Relaxed structures: LiB2C4

Films of LiB2C4 with (010) faces were cut to different thicknesses. Each has the bulk's composition, and bare surfaces. Indices refer to the conventional cell of the ordered crystal (Amm2). On the hexagonal axes of the simpler crystal in which B and C aren't told apart, (010) is of the type {10-10}. The in-plane lattice was held at the bulk's, and all atoms relaxed.

The (010) surface of LiB2C4 (Amm2), 3.9 Å film, relaxed in PBEsol (VASP):
7
Lattice="4.5215 0 0 0 3.6099 0 0 0 15.6534" pbc="T T F"
C 2.958 1.805 6.642
B 1.569 1.805 6.719
Li 2.439 0 7.827
C 0.603 1.805 7.827
C 3.73 1.805 7.827
B 1.569 1.805 8.934
C 2.958 1.805 9.012

The (010) surface of LiB2C4 (Amm2), 7.9 Å film, relaxed in PBEsol (VASP):
14
Lattice="4.5215 0 0 0 3.6099 0 0 0 19.6002" pbc="T T F"
C 2.983 1.805 6.647
B 1.588 1.805 6.702
C 0.65 1.805 7.813
C 3.74 1.805 7.829
Li 2.36 0 7.91
C 3.018 1.805 9.105
B 1.488 1.805 9.158
B 3.749 1.805 10.442
C 0.757 1.805 10.495
Li 0.1 0 11.69
C 1.479 1.805 11.771
C 2.91 1.805 11.787
B 3.848 1.805 12.898
C 0.722 1.805 12.953

The (010) surface of LiB2C4 (Amm2), 11.8 Å film, relaxed in PBEsol (VASP):
21
Lattice="4.5215 0 0 0 3.6099 0 0 0 23.5469" pbc="T T F"
C 2.989 1.805 6.642
B 1.592 1.805 6.711
C 0.658 1.805 7.826
C 3.743 1.805 7.828
Li 2.361 0 7.919
C 3.024 1.805 9.1
B 1.489 1.805 9.165
C 0.768 1.805 10.521
B 3.744 1.805 10.452
Li 0.041 0 11.773
C 1.496 1.805 11.773
C 2.943 1.805 11.773
C 0.768 1.805 13.026
B 3.744 1.805 13.095
B 1.489 1.805 14.382
C 3.024 1.805 14.447
Li 2.361 0 15.628
C 0.658 1.805 15.721
C 3.743 1.805 15.719
B 1.592 1.805 16.836
C 2.989 1.805 16.905
